LaScSb4 (Amm2)

LaScSb4 was modelled from YbScSb4 (Amm2; itself made from YbSb2 by substitution) by replacing Yb by La.

How was it computed?
The geometry is from PBE (VASP, 500 eV cutoff) under symmetry constraints. Values from the machine-learned potential PET-OMat-S follow a separate relaxation.

Computing times, on virtual CPUs of a shared server
Method | k-points | One run
PBE (VASP) | 8×9×9 | 2.1 min on 8 CPUs
PET-OMat-S | n/a | under 1 s on 1 CPU
One run is the wall time to compute the 6-atom cell from scratch, at fixed geometry with those k-points, plus any analysis of its bands, orbitals and charges, which differs between methods.

A machine-learned potential finds that this structure, once disturbed, distorts and gains at least 7 meV per atom. The density of states is a broadened average over interpolated bands, and can be 20% or more from the value at the Fermi level itself.

Where are the atoms?
Orthorhombic, Amm2 (No. 38), with a = 4.421 Å, b = 4.456 Å, c = 16.701 Å
Sc 2a (0, 0, 0.8932)
Sb 2b (1/2, 0, 0.4269), 2a (0, 0, 0.5581), 2b (1/2, 0, 0.7577), 2a (0, 0, 0.2598)
La 2b (1/2, 0, 0.1043)

What does the calculation predict?
Formation energy (eV/atom): PBE gives −0.664, PET-OMat-S gives −0.665
Volume per atom (Å³): PBE gives 27.41, PET-OMat-S gives 27.46
Density of states at E_F (states/eV per atom): PBE gives 0.55

It has no band gap in PBE, and the states at the Fermi level are mainly Sb p and Sc d.

What is known of its stability?
At 0 K, PET-OMat-S finds it unstable, with imaginary vibration at the zone centre (down to 29i cm⁻¹).